Relaxed structures from a DFT study of Si on W's site in WO3 (P21/c)

They can include metastable forms and reference structures, such as a clean host or a free molecule. Learned potentials proposed many of the starting structures, and made any amorphous part.

A periodic cell (O48SiW15, charge -2), relaxed in r2SCAN:
64
Lattice="0 -10.3897 0 10.5708 0 0.0118 5.0934 -5.1948 7.7434" pbc="T T T"
O 4.058 -6.783 0.036
O 9.167 -6.779 0.037
O 6.568 -3.685 0.043
O 3.887 -1.608 0.025
O 9.329 -1.593 0.04
O 7.815 -10.446 1.626
O 5.108 -10.243 1.628
Si 1.281 -9.162 1.629
W 6.553 -9.139 1.637
O 2.496 -5.312 1.618
O 10.413 -5.098 1.646
W 1.27 -3.943 1.637
O 2.444 -10.451 1.769
O 10.502 -10.25 1.783
W 6.544 -3.934 1.794
O 7.81 -5.281 1.871
O 5.097 -5.088 1.864
O 2.608 -7.976 2.018
O 10.702 -7.783 2.027
O 5.322 -2.409 2.145
W 3.81 -11.658 2.181
W 9.309 -11.647 2.188
O 7.985 -7.908 2.217
O 5.353 -7.684 2.215
W 3.839 -6.638 2.174
W 9.292 -6.632 2.183
O 2.693 -2.738 2.208
O 8.012 -2.614 2.162
O 10.686 -2.498 2.216
O 6.509 -9.475 3.822
O 11.812 -9.295 3.804
O 11.794 -4.288 3.835
O 3.898 -11.323 3.92
O 9.174 -11.321 3.926
O 3.723 -6.285 3.902
O 9.357 -6.265 3.913
O 6.521 -4.064 3.977
O 10.175 -13.238 5.532
O 12.849 -12.778 5.503
W 6.462 -9.009 5.516
W 11.733 -9.027 5.529
O 4.892 -8.051 5.534
O 7.58 -7.59 5.481
W 11.741 -3.816 5.526
O 4.846 -13.206 5.635
O 10.164 -8.075 5.64
O 7.58 -12.726 5.676
O 12.83 -7.585 5.679
W 6.438 -14.159 5.753
O 5.352 -5.457 5.948
O 10.683 -10.641 5.993
O 13.25 -10.196 6.011
O 8.005 -5.027 5.971
W 9.134 -11.607 6.056
W 14.422 -11.606 6.065
O 5.37 -10.607 6.083
O 7.989 -10.173 6.066
W 9.151 -6.422 6.061
W 14.408 -6.425 6.062
O 10.672 -5.424 6.106
O 13.26 -4.992 6.063
O 6.392 -14.108 7.696
O 11.68 -13.894 7.673
O 6.4 -8.716 7.668

A periodic cell (O48SiW15), relaxed in r2SCAN:
64
Lattice="0 -10.3897 0 10.5708 0 0.0118 5.0934 -5.1948 7.7434" pbc="T T T"
O 9.317 -1.588 0.047
O 4.011 -6.823 0.074
O 0.839 -8.303 0.721
O 5.064 -10.219 1.617
W 6.578 -9.199 1.628
O 10.41 -5.112 1.584
W 1.288 -4.017 1.627
W 6.457 -3.771 1.642
O 7.78 -10.557 1.676
O 2.401 -10.427 1.681
O 2.529 -5.349 1.704
O 7.752 -5.344 1.704
O 5.128 -5.035 1.719
O 10.476 -10.29 1.975
O 10.792 -7.722 2.011
W 3.752 -11.615 2.147
Si 11.879 -9.213 2.107
W 9.075 -6.488 2.096
O 8.014 -2.754 2.078
O 5.351 -2.368 2.071
W 9.328 -11.699 2.226
O 8.044 -7.987 2.182
O 5.461 -7.647 2.169
W 3.928 -6.653 2.229
O 2.708 -2.713 2.183
O 10.69 -2.539 2.191
O 2.748 -8.008 2.306
O 6.491 -9.472 3.816
O 11.852 -9.383 3.822
O 9.282 -6.231 3.829
O 11.777 -4.285 3.821
O 6.529 -4.193 3.753
O 3.858 -11.304 3.873
O 3.967 -6.184 3.943
O 9.106 -11.5 3.967
W 6.434 -3.837 5.443
O 4.904 -13.229 5.527
O 12.881 -12.812 5.481
W 6.49 -9.032 5.513
O 10.211 -8.026 5.55
O 7.627 -7.626 5.464
W 11.752 -3.833 5.516
O 10.194 -13.25 5.586
W 11.758 -8.981 5.577
O 4.953 -8.007 5.584
O 12.907 -7.604 5.577
O 7.548 -12.851 5.735
W 14.412 -11.619 6.047
O 10.642 -10.615 6.023
O 7.956 -10.25 6.042
O 13.229 -10.232 6.046
W 9.129 -6.415 6.034
O 7.946 -5.024 5.982
O 13.269 -5.035 6.029
W 9.156 -11.639 6.099
O 5.338 -10.612 6.051
W 14.471 -6.405 6.083
O 10.645 -5.428 6.064
O 5.41 -5.344 6.137
O 11.659 -8.767 7.623
O 11.744 -13.976 7.664
O 14.303 -12.05 7.748
O 6.467 -8.783 7.666
O 8.985 -6.801 7.738

A periodic cell (O48SiW15, charge +2), relaxed in r2SCAN:
64
Lattice="0 -10.3897 0 10.5708 0 0.0118 5.0934 -5.1948 7.7434" pbc="T T T"
O 9.22 -6.861 0.034
O 3.929 -1.624 0.005
O 3.987 -6.869 0.074
O 9.366 -1.565 0.072
O 0.756 -8.297 0.807
O 2.455 -10.386 1.6
O 5.131 -10.281 1.628
W 6.601 -9.186 1.621
O 10.483 -5.202 1.606
W 1.323 -4.011 1.628
W 6.38 -3.772 1.645
O 7.882 -10.478 1.666
O 2.585 -5.32 1.671
O 7.762 -5.237 1.651
O 5.131 -5.082 1.697
O 10.567 -10.297 1.971
O 10.718 -7.858 1.986
W 9.027 -6.391 2.087
O 7.969 -2.675 2.09
W 9.295 -11.742 2.222
W 3.763 -11.592 2.155
Si 11.95 -9.277 2.196
O 8.009 -7.911 2.177
O 5.412 -7.696 2.166
W 3.91 -6.672 2.206
O 2.654 -2.656 2.182
O 10.639 -2.596 2.194
O 5.298 -2.407 2.151
O 2.644 -8.005 2.284
O 6.543 -4.221 3.712
O 6.517 -9.468 3.799
O 9.23 -6.168 3.819
O 11.807 -4.293 3.805
O 9.144 -11.446 3.946
O 3.826 -11.265 3.868
O 11.902 -9.434 3.858
O 3.916 -6.228 3.91
W 6.452 -3.843 5.4
O 4.946 -13.214 5.532
O 12.916 -12.83 5.481
W 6.495 -9.038 5.498
O 10.235 -8.001 5.505
O 7.645 -7.643 5.481
W 11.767 -3.839 5.499
O 10.225 -13.226 5.558
W 11.75 -8.982 5.613
O 4.967 -7.997 5.573
O 12.927 -7.628 5.618
O 7.585 -12.865 5.662
O 5.324 -10.602 6.042
O 7.938 -10.278 6.048
W 9.119 -6.404 6.049
O 13.261 -5.061 6.035
O 7.922 -5.028 6.022
W 9.155 -11.65 6.106
W 14.404 -11.618 6.071
O 10.624 -10.596 6.054
O 13.212 -10.246 6.108
W 14.483 -6.413 6.099
O 10.629 -5.408 6.053
O 5.398 -5.337 6.084
O 11.591 -8.711 7.649
O 11.737 -13.972 7.665
O 6.453 -8.784 7.676

A periodic cell (O48SiW15, charge -1, atomic moments summing to 0.8 μB), relaxed in r2SCAN:
64
Lattice="0 -10.3897 0 10.5708 0 0.0118 5.0934 -5.1948 7.7434" pbc="T T T"
O 4.082 -6.788 0.05
O 9.135 -6.792 0.044
O 6.566 -3.707 0.034
O 3.856 -1.615 0.037
O 9.349 -1.6 0.052
O 7.881 -10.392 1.615
O 5.17 -10.316 1.611
Si 1.28 -9.131 1.627
W 6.56 -9.121 1.641
O 2.59 -5.218 1.61
O 10.485 -5.167 1.623
W 1.276 -3.943 1.634
O 2.491 -10.368 1.765
O 10.571 -10.302 1.793
W 6.554 -3.924 1.78
O 5.176 -5.163 1.873
O 7.886 -5.231 1.872
O 2.549 -7.902 2.005
O 10.641 -7.838 2.014
O 7.935 -2.564 2.141
O 5.257 -2.488 2.132
W 3.815 -11.634 2.181
W 9.308 -11.629 2.187
O 7.921 -7.856 2.244
O 5.288 -7.765 2.243
W 3.839 -6.627 2.183
W 9.282 -6.621 2.189
O 2.598 -2.635 2.24
O 10.598 -2.568 2.242
O 6.514 -9.511 3.824
O 11.815 -9.276 3.779
O 11.796 -4.316 3.83
O 3.933 -11.308 3.907
O 9.155 -11.313 3.913
O 3.712 -6.271 3.902
O 9.379 -6.262 3.911
O 6.527 -4.06 3.964
O 10.191 -13.228 5.52
O 12.869 -12.803 5.479
W 6.46 -9.014 5.507
W 11.738 -9.034 5.507
O 4.904 -8.041 5.518
O 7.596 -7.613 5.466
W 11.742 -3.82 5.514
O 4.865 -13.193 5.639
O 10.176 -8.064 5.646
W 6.449 -14.17 5.732
O 7.601 -12.744 5.683
O 12.847 -7.606 5.685
O 5.336 -5.444 5.94
O 10.668 -10.632 5.966
O 13.23 -10.222 5.985
O 7.984 -5.049 5.966
W 9.13 -11.608 6.075
W 14.424 -11.615 6.08
O 5.352 -10.591 6.115
O 7.973 -10.189 6.095
W 9.152 -6.432 6.074
W 14.403 -6.426 6.075
O 10.65 -5.41 6.132
O 13.239 -5.012 6.09
O 6.386 -14.117 7.699
O 11.675 -13.869 7.689
O 6.392 -8.686 7.683

A periodic cell (O48SiW15, charge +1, atomic moments summing to 0.9 μB), relaxed in r2SCAN:
64
Lattice="0 -10.3897 0 10.5708 0 0.0118 5.0934 -5.1948 7.7434" pbc="T T T"
O 9.224 -6.851 0.034
O 4.018 -6.829 0.075
O 9.351 -1.572 0.055
O 0.767 -8.261 0.838
O 2.428 -10.448 1.62
O 5.084 -10.224 1.636
W 6.59 -9.204 1.63
O 10.412 -5.147 1.608
W 1.296 -4.028 1.637
O 7.822 -10.533 1.674
O 2.516 -5.376 1.693
O 7.68 -5.321 1.662
O 5.091 -5.01 1.74
W 6.417 -3.735 1.651
O 10.536 -10.285 1.971
O 10.793 -7.784 2.015
W 8.994 -6.405 2.096
O 8.001 -2.735 2.051
O 5.36 -2.336 2.132
W 9.339 -11.706 2.218
W 3.757 -11.625 2.159
Si 11.967 -9.3 2.207
O 8.07 -7.969 2.176
O 5.465 -7.644 2.167
W 3.935 -6.662 2.215
O 2.715 -2.723 2.177
O 10.68 -2.557 2.197
O 2.718 -8.043 2.269
O 6.553 -4.187 3.728
O 6.511 -9.46 3.811
O 9.211 -6.156 3.83
O 11.797 -4.284 3.822
O 3.819 -11.293 3.877
O 11.916 -9.445 3.865
O 3.931 -6.223 3.928
O 9.118 -11.492 3.95
W 6.446 -3.842 5.419
O 4.928 -13.226 5.547
O 12.896 -12.813 5.495
W 6.498 -9.037 5.512
O 10.224 -8.009 5.494
O 7.634 -7.631 5.489
W 11.766 -3.837 5.519
O 10.207 -13.244 5.58
W 11.752 -8.976 5.619
O 4.96 -8.006 5.585
O 12.913 -7.612 5.608
O 7.557 -12.858 5.737
O 5.337 -10.614 6.037
O 10.638 -10.609 6.03
O 7.954 -10.263 6.038
W 9.124 -6.404 6.04
O 7.936 -5.019 6.02
O 13.275 -5.044 6.032
W 9.163 -11.649 6.098
W 14.406 -11.614 6.069
O 13.229 -10.23 6.107
W 14.485 -6.411 6.087
O 10.645 -5.422 6.055
O 5.414 -5.34 6.106
O 11.587 -8.727 7.634
O 11.743 -13.982 7.667
O 6.455 -8.799 7.68
O 9.028 -6.817 7.74

A periodic cell (O48SiW15, charge +2), relaxed in r2SCAN:
64
Lattice="0 -10.3897 0 10.5708 0 0.0118 5.0934 -5.1948 7.7434" pbc="T T T"
O 3.95 -1.627 0.033
O 3.929 -6.807 0.089
O 9.303 -1.512 0.077
O 1.853 -9.484 0.622
O 5.104 -10.302 1.606
W 6.465 -9.023 1.642
O 7.904 -5.278 1.567
O 10.471 -5.165 1.611
W 6.638 -3.988 1.631
W 1.176 -3.832 1.626
O 7.818 -10.369 1.667
O 2.406 -10.237 1.659
O 2.545 -5.171 1.675
O 5.184 -5.129 1.727
O 10.53 -10.27 1.988
O 10.639 -7.812 2.079
W 9.267 -6.587 2.148
O 7.884 -2.608 2.083
O 2.561 -2.538 2.107
W 4.008 -11.779 2.151
W 9.176 -11.561 2.229
O 7.911 -7.83 2.175
O 5.248 -7.705 2.197
W 3.775 -6.492 2.212
O 10.511 -2.533 2.206
Si 11.741 -9.033 2.258
O 2.514 -7.849 2.293
O 5.299 -2.577 2.254
O 6.636 -4.3 3.72
O 3.854 -11.307 3.838
O 6.469 -9.425 3.798
O 9.263 -6.194 3.847
O 11.765 -4.218 3.802
O 11.849 -9.371 3.875
O 3.839 -6.11 3.926
O 9.022 -11.375 3.956
W 6.598 -3.97 5.415
O 4.987 -13.239 5.534
O 10.166 -13.171 5.536
O 12.889 -12.798 5.491
W 6.414 -8.968 5.491
O 4.911 -7.93 5.529
O 7.623 -7.623 5.498
W 11.689 -3.769 5.494
O 10.232 -8.021 5.575
O 12.904 -7.6 5.634
O 7.556 -12.858 5.688
W 11.887 -9.089 5.669
O 7.966 -5.083 5.925
W 14.521 -11.775 6.025
O 5.29 -10.565 6.029
O 13.211 -10.266 6.046
W 9.24 -6.547 6.044
W 9.069 -11.579 6.124
O 10.572 -10.577 6.053
O 7.866 -10.222 6.096
W 14.401 -6.339 6.111
O 10.624 -5.38 6.067
O 5.365 -5.316 6.085
O 13.207 -4.986 6.081
O 11.623 -13.858 7.683
O 14.362 -12.104 7.733
O 11.629 -8.759 7.659
O 6.322 -8.679 7.664

A periodic cell (O48SiW15, charge +1, atomic moments summing to 0.9 μB), relaxed in r2SCAN:
64
Lattice="0 -10.3897 0 10.5708 0 0.0118 5.0934 -5.1948 7.7434" pbc="T T T"
O 3.903 -1.55 0.042
O 9.353 -1.544 0.046
O 9.283 -6.787 0.096
O 0.588 -9.509 0.663
O 7.881 -10.46 1.612
W 6.568 -9.127 1.635
O 2.452 -5.333 1.617
O 4.999 -5.058 1.633
W 6.47 -4.005 1.638
W 1.272 -3.934 1.629
O 5.158 -10.251 1.677
O 7.721 -5.318 1.707
O 10.362 -5.023 1.706
O 10.581 -10.105 1.768
O 2.494 -10.419 1.955
O 2.66 -7.965 2.003
O 5.39 -7.629 2.146
W 3.875 -6.594 2.133
O 5.39 -2.438 2.079
O 10.715 -2.377 2.131
W 9.135 -11.825 2.154
W 3.857 -11.687 2.231
O 8.038 -7.91 2.188
W 9.313 -6.606 2.228
O 8 -2.771 2.211
O 2.73 -2.735 2.18
Si 12.019 -9.062 2.255
O 10.771 -7.703 2.3
O 6.443 -4.225 3.722
O 9.182 -11.319 3.845
O 6.54 -9.413 3.807
O 11.823 -4.221 3.816
O 11.875 -9.33 3.882
O 3.802 -6.244 3.851
O 9.171 -6.141 3.929
O 3.982 -11.444 3.969
W 6.483 -3.837 5.407
O 10.229 -13.178 5.493
O 7.604 -12.809 5.504
W 6.46 -8.992 5.509
O 4.898 -8.026 5.524
O 7.586 -7.564 5.541
W 11.758 -3.789 5.513
O 12.936 -12.807 5.559
O 10.203 -7.979 5.602
O 12.883 -7.581 5.639
W 11.734 -8.963 5.657
O 4.993 -13.26 5.772
O 5.395 -5.426 5.912
W 9.141 -11.596 6.019
O 10.658 -10.586 6.009
O 7.971 -10.203 6.019
O 13.266 -5.023 6.038
W 14.442 -11.594 6.121
O 5.383 -10.589 6.065
O 13.269 -10.213 6.077
W 9.104 -6.374 6.082
W 14.448 -6.399 6.053
O 10.605 -5.36 6.064
O 7.894 -4.946 6.122
O 11.695 -13.927 7.671
O 9.089 -12.021 7.719
O 11.679 -8.771 7.657
O 6.396 -8.738 7.663

A periodic cell (O120SiW39, charge -2), relaxed in r2SCAN:
160
Lattice="5.0934 -10.3897 7.7434 -10.3788 -5.1948 -7.7494 5.4774 -10.3897 -7.7316" pbc="T T T"
O -4.984 -15.333 -13.725
O -3.674 -14.587 -11.555
O -6.186 -11.493 -11.557
O -1.081 -16.514 -11.546
O -0.004 -18.402 -9.909
O -2.603 -17.985 -9.882
W -3.749 -14.228 -9.871
W 1.533 -14.205 -9.903
O -0.01 -13.231 -9.869
O -5.303 -13.251 -9.809
O -2.62 -12.795 -9.799
O -7.483 -10.218 -9.456
W -1.068 -21.993 -9.389
O -2.22 -20.582 -9.409
W -1.065 -16.804 -9.368
O -4.811 -15.837 -9.353
O 0.471 -15.822 -9.398
O -2.21 -15.398 -9.351
W -6.328 -11.627 -9.374
W -1.088 -11.621 -9.367
O -4.803 -10.632 -9.392
O 0.453 -10.635 -9.441
O -2.209 -10.193 -9.4
O 1.47 -19.159 -7.757
O 1.525 -13.96 -7.75
O -3.797 -8.762 -7.758
O -1.133 -22.405 -7.678
O -1.109 -17.217 -7.662
O -6.411 -11.99 -7.655
O -1.138 -11.997 -7.651
O -6.453 -6.786 -7.665
O -3.788 -14.009 -7.638
O 4.196 -11.978 -7.645
Si 1.488 -24.642 -6.166
O 2.601 -20.979 -6.051
O -0.057 -20.638 -6.029
W 1.433 -19.585 -6.048
O 2.608 -15.75 -5.97
O -0.047 -15.415 -5.967
O 5.222 -15.395 -6.006
W 1.573 -14.152 -5.998
O 2.682 -10.552 -6.023
O -2.649 -10.544 -5.959
O -5.314 -10.211 -6
O -0.018 -10.233 -6.016
W 1.45 -9.198 -6.044
W -3.94 -8.997 -6.018
O -8.022 -5.251 -5.992
O -5.345 -5.016 -6.046
O -2.698 -15.816 -5.943
W -3.849 -14.414 -5.927
O 2.836 -23.625 -5.66
O 0.416 -23.323 -5.666
O -2.336 -18.371 -5.573
O 2.99 -13.105 -5.572
O 0.31 -12.809 -5.569
O -2.322 -7.938 -5.56
O -5.002 -7.572 -5.584
W -6.673 -6.402 -5.55
W -1.067 -22.275 -5.534
O 2.931 -18.387 -5.524
O 0.336 -18.044 -5.512
W -1.06 -16.859 -5.508
W 4.048 -16.949 -5.503
O -2.338 -13.197 -5.46
O -4.942 -12.799 -5.472
O 5.644 -12.793 -5.527
W -6.446 -11.79 -5.501
W -1.3 -11.715 -5.504
W 4.321 -11.546 -5.54
O 2.988 -8.014 -5.53
O -7.654 -7.932 -5.541
O 0.382 -7.622 -5.52
W -1.098 -6.541 -5.505
O 1.409 -19.827 -3.875
O 1.42 -14.584 -3.877
O 6.695 -14.597 -3.874
O -3.869 -9.384 -3.885
O 1.423 -9.42 -3.879
O -3.892 -4.223 -3.884
O 3.958 -21.876 -3.812
O -1.177 -16.59 -3.773
O 4.051 -16.583 -3.78
O -3.886 -14.588 -3.778
O -6.533 -11.363 -3.79
O -1.213 -11.354 -3.779
O 4.14 -11.318 -3.801
O -1.199 -6.19 -3.781
W 1.348 -19.404 -2.167
W 6.629 -19.405 -2.162
W 1.346 -14.2 -2.165
W 6.633 -14.204 -2.16
O -5.502 -13.193 -2.153
O 2.502 -12.792 -2.156
W -3.941 -8.996 -2.174
W 1.345 -9.009 -2.169
O -0.195 -8.027 -2.152
W 1.358 -3.815 -2.166
O -0.187 -18.428 -2.134
O 5.09 -18.423 -2.132
O -2.789 -17.99 -2.141
O 2.493 -17.992 -2.143
O 7.764 -17.989 -2.13
O -0.185 -13.216 -2.141
O 5.094 -13.219 -2.127
O -2.787 -12.749 -2.144
O -2.798 -7.591 -2.141
O 2.491 -7.603 -2.131
O -0.192 -2.848 -2.133
O -2.8 -2.415 -2.141
W -3.945 -14.152 -2.022
O 8.157 -20.597 -1.657
O -5.017 -15.84 -1.69
O 0.303 -15.822 -1.652
O 5.565 -15.821 -1.682
O -2.362 -15.387 -1.692
O 2.887 -15.392 -1.654
W -1.262 -11.592 -1.651
O -5.013 -10.608 -1.675
O 0.289 -10.623 -1.673
O -2.4 -10.175 -1.65
O 2.885 -10.198 -1.665
O 0.288 -5.433 -1.653
O -2.402 -5.004 -1.677
W -1.253 -16.789 -1.641
W 4.029 -16.804 -1.635
W 4.023 -11.611 -1.622
W -1.253 -6.407 -1.639
O -3.97 -14.026 -0.067
O 6.59 -19.185 -0.016
O 1.32 -13.965 -0.017
O 6.621 -14.025 -0.011
O 1.262 -8.813 -0.017
O 1.315 -3.598 -0.024
O 3.995 -17.196 0.078
O -1.312 -12.008 0.06
O 3.931 -12.007 0.087
O -1.339 -6.809 0.07
O 2.442 -15.759 1.721
W 1.264 -14.389 1.692
W 6.683 -14.37 1.721
O 2.395 -10.56 1.748
W 1.189 -9.198 1.705
O 2.443 -5.35 1.725
W 1.251 -3.994 1.693
O 7.75 -15.825 1.763
O 5.064 -15.407 1.778
O -0.296 -10.247 1.765
O 4.985 -10.2 1.796
O 2.709 -13.16 2.222
O 0.091 -12.843 2.202
O 5.401 -12.823 2.196
W -1.444 -11.869 2.201
O 2.739 -7.955 2.192
O 0.111 -7.604 2.18
W 3.924 -11.794 2.253
O 6.514 -14.6 3.867
O 1.209 -9.395 3.854
O 3.856 -11.413 3.97
W 3.847 -11.608 6.103

A periodic cell (O120SiW39), relaxed in r2SCAN:
160
Lattice="5.0934 -10.3897 7.7434 -10.3788 -5.1948 -7.7494 5.4774 -10.3897 -7.7316" pbc="T T T"
O -4.993 -15.411 -13.557
Si -3.533 -14.425 -13.377
O -3.661 -14.586 -11.68
O -1.059 -16.529 -11.578
O -6.183 -11.463 -11.637
O 0.006 -18.388 -9.905
O -2.594 -17.986 -9.943
W -3.736 -14.181 -9.923
W 1.529 -14.176 -9.934
O -5.272 -13.216 -9.923
O 0.006 -13.177 -9.906
O -2.604 -12.783 -9.942
O -2.23 -20.589 -9.468
O -7.505 -10.2 -9.537
W -1.069 -21.978 -9.43
W -1.063 -16.795 -9.415
O -4.835 -15.789 -9.448
O 0.453 -15.78 -9.446
O -2.234 -15.392 -9.449
W -6.355 -11.597 -9.444
W -1.072 -11.562 -9.404
O -4.836 -10.596 -9.437
O -2.239 -10.177 -9.442
O -3.762 -13.944 -7.859
O 1.532 -19.149 -7.778
O 1.5 -13.944 -7.786
O -3.803 -8.737 -7.804
O -1.179 -22.388 -7.715
O -1.115 -17.177 -7.706
O -6.454 -11.988 -7.736
O -1.179 -11.983 -7.703
O 4.183 -11.934 -7.665
O -6.471 -6.785 -7.711
O 1.05 -23.838 -6.951
O -0.049 -20.595 -6.108
W 1.448 -19.582 -6.076
O -2.679 -15.745 -6.085
O 5.205 -15.404 -6.082
W -3.84 -14.369 -6.147
O -5.361 -10.185 -6.082
O -0.066 -10.194 -6.056
W 1.436 -9.175 -6.082
W -3.919 -9.078 -6.08
O -7.967 -5.269 -6.056
O -5.324 -4.997 -6.075
O 2.609 -20.992 -6.026
O 2.586 -15.768 -6.028
O -0.057 -15.375 -6.006
W 1.524 -14.211 -6.046
O -2.68 -10.488 -6.015
O 2.649 -10.547 -6.05
O 0.422 -23.231 -5.732
W -1.289 -22.094 -5.628
O -2.316 -18.324 -5.597
O 0.366 -17.991 -5.553
O -2.382 -13.143 -5.572
O 2.926 -13.136 -5.601
O -4.936 -12.777 -5.632
O 0.28 -12.772 -5.581
W -6.462 -11.785 -5.555
O 2.949 -7.991 -5.563
O -7.679 -7.935 -5.557
O -2.354 -7.899 -5.554
O -5.01 -7.568 -5.614
O 0.36 -7.589 -5.565
W -6.591 -6.485 -5.567
O 2.967 -18.388 -5.525
W -1.081 -16.883 -5.541
W 4.029 -16.922 -5.531
O 5.58 -12.844 -5.544
W -1.251 -11.723 -5.528
W 4.25 -11.593 -5.523
W -1.146 -6.545 -5.531
O 2.941 -23.64 -5.388
O -3.912 -14.623 -3.999
O 1.371 -19.8 -3.913
O 1.398 -14.574 -3.901
O 6.659 -14.609 -3.912
O -3.913 -9.383 -3.919
O 1.379 -9.429 -3.913
O -3.883 -4.182 -3.912
O 4.073 -21.74 -3.805
O -1.233 -16.532 -3.818
O 4.05 -16.532 -3.82
O -6.47 -11.392 -3.834
O -1.27 -11.38 -3.804
O 4.035 -11.378 -3.789
O -1.191 -6.145 -3.818
W -3.964 -14.238 -2.31
W 1.327 -19.368 -2.208
W 6.616 -19.37 -2.206
O -0.205 -18.372 -2.175
O 5.088 -18.379 -2.175
O -2.802 -17.971 -2.19
O 2.488 -17.977 -2.196
O 7.78 -17.985 -2.201
W 1.334 -14.179 -2.193
W 6.62 -14.185 -2.208
O -5.467 -13.222 -2.154
O -0.21 -13.193 -2.168
O 5.094 -13.193 -2.155
O 2.485 -12.783 -2.167
W -3.931 -8.989 -2.211
W 1.334 -8.995 -2.212
O -0.192 -7.996 -2.185
O -2.784 -7.59 -2.204
O 2.497 -7.603 -2.223
W 1.331 -3.788 -2.206
O -0.19 -2.775 -2.155
O -2.773 -2.382 -2.165
O -2.835 -12.836 -2.111
O 5.552 -20.974 -1.656
O 8.15 -20.571 -1.693
W -1.288 -16.773 -1.671
W 4.015 -16.778 -1.656
O 0.232 -15.772 -1.672
O 5.541 -15.785 -1.679
O -2.472 -15.364 -1.663
O 2.844 -15.389 -1.681
W 4.009 -11.585 -1.658
O -5.031 -10.596 -1.686
O 0.23 -10.601 -1.666
O -2.446 -10.215 -1.693
O 2.847 -10.189 -1.681
W -1.263 -6.387 -1.667
O 0.268 -5.392 -1.68
O -2.422 -4.993 -1.695
O -5.008 -15.744 -1.638
W -1.277 -11.611 -1.635
O 6.619 -13.949 -0.052
O 1.275 -8.758 -0.055
O 1.323 -3.584 -0.056
O 6.591 -19.148 -0.047
O 3.962 -17.19 0.049
O 1.318 -13.934 -0.044
O -1.347 -6.817 0.035
O -1.362 -12.033 0.072
O 3.936 -11.985 0.052
O 5.015 -10.156 1.63
O 2.468 -15.701 1.696
O 5.082 -15.364 1.697
W 1.245 -14.355 1.663
W 6.503 -14.19 1.684
O 2.402 -10.528 1.727
O -0.278 -10.207 1.683
W 1.136 -9.111 1.663
O 2.423 -5.36 1.712
W 1.228 -3.993 1.655
O 7.718 -15.744 1.767
O 5.432 -12.719 2.122
O 2.765 -13.129 2.23
O 0.153 -12.777 2.172
W -1.428 -11.852 2.235
W 3.822 -11.675 2.204
O 2.754 -7.964 2.174
O 0.141 -7.565 2.162
O 6.463 -14.544 3.822
O 1.177 -9.401 3.821
O 3.912 -11.309 3.924
W 3.823 -11.578 6.095
